Crystal record: Cu2FeSSe2 (P3m1)

The starting structure is that of CuSe (P6_3/mmc), with 1/3 of the Cu replaced by Fe and 1/3 of the Se replaced by S in one ordered arrangement.

We optimised the atoms and lattice with plane-wave PBEsol, keeping the symmetry. We then ran r2SCAN on the result. For comparison we relaxed it with the machine-learned potential PET-OMat-S.

Computing times, on virtual CPUs of a shared Intel Xeon (Granite Rapids) server
Method | k-points | One run
PBEsol | 10×10×2 | 2.1 min on 6 CPUs
r2SCAN | 10×10×2 | 5.3 min on 2 CPUs
HSE06 | 5×5×1 | 4.2 min on 4 CPUs
PET-OMat-S | n/a | under 1 s on 1 CPU
One run is the wall time to compute the 12-atom cell from scratch, at fixed geometry with those k-points, plus any analysis of its bands, orbitals and charges, which differs between methods.

The density of states is a broadened average over interpolated bands, and can be 20% or more from the value at the Fermi level itself. The formation energy's elemental references include the S8 molecule. Bulk Cu2FeSSe2 was computed with parallel spins. At its relaxed geometry under PBEsol, one antiparallel start ends within 15 meV per magnetic atom, so the true order is left open. The k-mesh alone can make changes of about 3% in the density of states, so its trend here is hardly resolved.

Method | Formation energy (eV/atom) | Spin moment per atom (μB) | Volume per atom (Å³) | Density of states within 0.4 eV of E_F (states/eV per atom)
PBEsol | −0.130 | 0.30 | 17.54 | 0.50
PET-OMat-S | −0.109 | n/a | 18.57 | n/a
r2SCAN | n/a | 0.44 | n/a | 0.45

It has no band gap in PBEsol.

At 0 K, PET-OMat-S finds a vibration that is very soft or unstable.

The crystal is trigonal, P3m1 (No. 156), with a = 3.757 Å, c = 17.219 Å. Its sites are S 1b (1/3, 2/3, 0.2388), 1a (0, 0, 0.0719); Fe 1b (1/3, 2/3, 0.8136), 1c (2/3, 1/3, 0.8778); Cu 1c (2/3, 1/3, 0.2641), 1c (2/3, 1/3, 0.6060), 1b (1/3, 2/3, 0.1012), 1b (1/3, 2/3, 0.3701); Se 1c (2/3, 1/3, 0.7440), 1a (0, 0, 0.5629), 1a (0, 0, 0.4228), 1a (0, 0, 0.9268).